Relaxed structures: DyAg2In

One point defect at a time was put into DyAg2In: Ag-on-In antisite; Dy-on-In antisite; Dy vacancy. The perfect cell has 32 atoms. Its lattice was held, and the atoms relaxed.

DyAg2In (Fm-3m), spin-polarized, relaxed in PBEsol (our DFT code):
{"group": "Fm-3m", "cell": {"a": 6.902}, "sites": [["Ag", "8c", 0.25, 0.25, 0.25], ["Dy", "4a", 0, 0, 0], ["In", "4b", 0, 0, 0.5]]}

DyAg2In (Fm-3m), spin-polarized, relaxed in r2SCAN (VASP):
{"group": "Fm-3m", "cell": {"a": 6.977}, "sites": [["Ag", "8c", 0.25, 0.25, 0.25], ["Dy", "4a", 0, 0, 0], ["In", "4b", 0, 0, 0.5]]}

A neutral Dy vacancy in DyAg2In (Fm-3m), 32-atom cell, spin-polarized, relaxed in PBEsol (our DFT code):
{"group": "Fm-3m", "cell": {"a": 13.804}, "sites": [["Ag", "32f", 0.1054, 0.1054, 0.1054], ["Ag", "32f", 0.1259, 0.1259, 0.3741], ["Dy", "4b", 0, 0, 0.5], ["Dy", "24d", 0, 0.25, 0.25], ["In", "8c", 0.25, 0.25, 0.25], ["In", "24e", 0, 0, 0.2564]]}
